Computed properties of WHfO4 (P213)

WHfO4 was derived from WSnO4 (P213) by replacing Sn by Hf.

We optimised the atoms and lattice with plane-wave r2SCAN in VASP, keeping the symmetry. For comparison we relaxed it with the machine-learned potential PET-OMat-S.

Computing times, on virtual CPUs of a shared Intel Xeon server
Method | k-points | One run
r2SCAN (VASP) | 4×4×4 | 4.4 min on 2 CPUs
r2SCAN+rVV10 (VASP) | 4×4×4 | 5.2 min on 2 CPUs
HSE06 (VASP) | 2×2×2 | 20 min on 2 CPUs
PET-OMat-S | n/a | under 1 s on 1 CPU
One run is the wall time to compute the 24-atom cell from scratch, at fixed geometry with those k-points, plus any analysis of its bands, orbitals and charges, which differs between methods.

An atom moved by 0.9 Å as the cell relaxed, so its bonds may not be those that it was built with.

data_WHfO4
_symmetry_space_group_name_H-M 'P213'
_symmetry_Int_Tables_number 198
_cell_length_a 6.249
_cell_length_b 6.249
_cell_length_c 6.249
_cell_angle_alpha 90
_cell_angle_beta 90
_cell_angle_gamma 90
loop_
_atom_site_label
_atom_site_fract_x
_atom_site_fract_y
_atom_site_fract_z
O1 0.0664 0.4947 0.2635
O2 0.3796 0.3796 0.3796
Hf1 0.1117 0.3883 0.6117
W1 0.1858 0.1858 0.1858

Property | r2SCAN | PET-OMat-S
Formation energy (eV/atom) | −2.308 | n/a
Volume per atom (Å³) | 10.17 | 10.92
Bulk modulus (GPa) | n/a | 5

It has no band gap in r2SCAN.

At 0 K, PET-OMat-S finds no imaginary vibration at the zone centre.